Relaxed structures: SnC

Biaxial strain was applied to SnC in the (0001) plane. Positive strain is tensile. The atoms and the rest of the lattice relaxed, so that the only stress is the imposed one.

SnC (R3m), -1.5% biaxial strain in the (0001) plane, relaxed in PBE:
{"group": "R3m", "cell": {"a": 3.541, "c": 44.299}, "sites": [["C", "3a", 0, 0, 0.0002], ["C", "3a", 0, 0, 0.1336], ["C", "3a", 0, 0, 0.4001], ["C", "3a", 0, 0, 0.6001], ["C", "3a", 0, 0, 0.8669], ["Sn", "3a", 0, 0, 0.0498], ["Sn", "3a", 0, 0, 0.1832], ["Sn", "3a", 0, 0, 0.4498], ["Sn", "3a", 0, 0, 0.6498], ["Sn", "3a", 0, 0, 0.9165]]}

SnC (R3m), -0.75% biaxial strain in the (0001) plane, relaxed in PBE:
{"group": "R3m", "cell": {"a": 3.568, "c": 44.181}, "sites": [["C", "3a", 0, 0, 0.1332], ["C", "3a", 0, 0, 0.4], ["C", "3a", 0, 0, 0.6], ["C", "3a", 0, 0, 0.8665], ["C", "3a", 0, 0, 0.9999], ["Sn", "3a", 0, 0, 0.0834], ["Sn", "3a", 0, 0, 0.3501], ["Sn", "3a", 0, 0, 0.5501], ["Sn", "3a", 0, 0, 0.8167], ["Sn", "3a", 0, 0, 0.9501]]}

SnC (R3m), +0.75% biaxial strain in the (0001) plane, relaxed in PBE:
{"group": "R3m", "cell": {"a": 3.622, "c": 43.955}, "sites": [["C", "3a", 0, 0, 0], ["C", "3a", 0, 0, 0.1334], ["C", "3a", 0, 0, 0.4002], ["C", "3a", 0, 0, 0.6002], ["C", "3a", 0, 0, 0.8667], ["Sn", "3a", 0, 0, 0.0832], ["Sn", "3a", 0, 0, 0.3499], ["Sn", "3a", 0, 0, 0.5499], ["Sn", "3a", 0, 0, 0.8165], ["Sn", "3a", 0, 0, 0.9499]]}

SnC (R3m), +1.5% biaxial strain in the (0001) plane, relaxed in PBE:
{"group": "R3m", "cell": {"a": 3.649, "c": 43.849}, "sites": [["C", "3a", 0, 0, 0.1332], ["C", "3a", 0, 0, 0.3997], ["C", "3a", 0, 0, 0.5997], ["C", "3a", 0, 0, 0.8665], ["C", "3a", 0, 0, 0.9999], ["Sn", "3a", 0, 0, 0.0502], ["Sn", "3a", 0, 0, 0.1835], ["Sn", "3a", 0, 0, 0.4502], ["Sn", "3a", 0, 0, 0.6502], ["Sn", "3a", 0, 0, 0.9168]]}

SnC (R3m), +1.5% biaxial strain in the (0001) plane, other dimensions held, relaxed in PBE:
{"group": "R3m", "cell": {"a": 3.649, "c": 44.066}, "sites": [["C", "3a", 0, 0, 0.1333], ["C", "3a", 0, 0, 0.3998], ["C", "3a", 0, 0, 0.5998], ["C", "3a", 0, 0, 0.8665], ["C", "3a", 0, 0, 0.9999], ["Sn", "3a", 0, 0, 0.0501], ["Sn", "3a", 0, 0, 0.1835], ["Sn", "3a", 0, 0, 0.4501], ["Sn", "3a", 0, 0, 0.6501], ["Sn", "3a", 0, 0, 0.9168]]}
